Tetragonal NaScNb2O6 from first principles

NaScNb2O6 was modelled from KScNb2O6 (P4/mmm; itself made from SrTiO3 by substitution) by replacing K by Na.

Method
The geometry is from PBE (VASP, 520 eV cutoff) under symmetry constraints. Values from the machine-learned potential MACE-MPA-0 follow a separate relaxation.

Computing times, on virtual CPUs of a shared server
Method | k-points | One run
PBE (VASP) | 7×7×4 | 2.2 min on 1 CPU
MS2 (VASP) | 7×7×4 | 6 min on 1 CPU
MACE-MPA-0 | n/a | under 1 s on 1 CPU
One run is the wall time to compute the 10-atom cell from scratch, at fixed geometry with those k-points, plus any analysis of its bands, orbitals and charges, which differs between methods.

A machine-learned potential finds that this structure, once disturbed, distorts and gains at least 199 meV per atom. The density of states is a broadened average over interpolated bands, and can be 20% or more from the value at the Fermi level itself. The k-mesh alone can make changes of about 3% in the density of states, so its trend here is hardly resolved.

Structure
The crystal is tetragonal (P4/mmm). Its primitive cell in fractional coordinates:
a, b, c = 3.989, 3.989, 7.926 Å; α, β, γ = 90°, 90°, 90°
O 0 0.5 0.2709
O 0.5 0 0.2709
O 0.5 0.5 0
O 0 0.5 0.7291
O 0.5 0 0.7291
O 0.5 0.5 0.5
Na 0 0 0
Sc 0 0 0.5
Nb 0.5 0.5 0.2517
Nb 0.5 0.5 0.7483

Stability
At 0 K, MACE-MPA-0 finds it unstable, with imaginary vibration at the zone centre (down to 274i cm⁻¹).

Properties
Property | PBE | MACE-MPA-0
Formation energy (eV/atom) | −2.458 | −2.501
Volume per atom (Å³) | 12.61 | 12.78
Density of states at E_F (states/eV per atom) | 0.55 | n/a

It has no band gap in PBE, and the states at the Fermi level are mainly Sc d and Nb d.